Relaxed structures: BeCdSi2As4

In BeCdSi2As4, every Cd atom was replaced by Sn or Hg. Each began in the structure of BeCdSi2As4, and the atoms and the lattice relaxed within its symmetry.

BeCdSi2As4 (I-4), relaxed in r2SCAN (VASP):
{"group": "I-4", "cell": {"a": 5.598, "c": 10.928}, "sites": [["As", "8g", 0.2263, 0.2621, 0.1149], ["Be", "2a", 0, 0, 0], ["Cd", "2d", 0, 0.5, 0.75], ["Si", "2b", 0, 0, 0.5], ["Si", "2c", 0, 0.5, 0.25]]}

BeSnSi2As4 (I-4), unstable to distortion according to a learned potential, relaxed in PBEsol (VASP):
{"group": "I-4", "cell": {"a": 5.673, "c": 10.971}, "sites": [["As", "8g", 0.2107, 0.2644, 0.1089], ["Be", "2a", 0, 0, 0], ["Si", "2b", 0, 0, 0.5], ["Si", "2c", 0, 0.5, 0.25], ["Sn", "2d", 0, 0.5, 0.75]]}

BeHgSi2As4 (I-4), relaxed in PBEsol (VASP):
{"group": "I-4", "cell": {"a": 5.573, "c": 10.94}, "sites": [["As", "8g", 0.2248, 0.2591, 0.1143], ["Be", "2a", 0, 0, 0], ["Hg", "2d", 0, 0.5, 0.75], ["Si", "2b", 0, 0, 0.5], ["Si", "2c", 0, 0.5, 0.25]]}
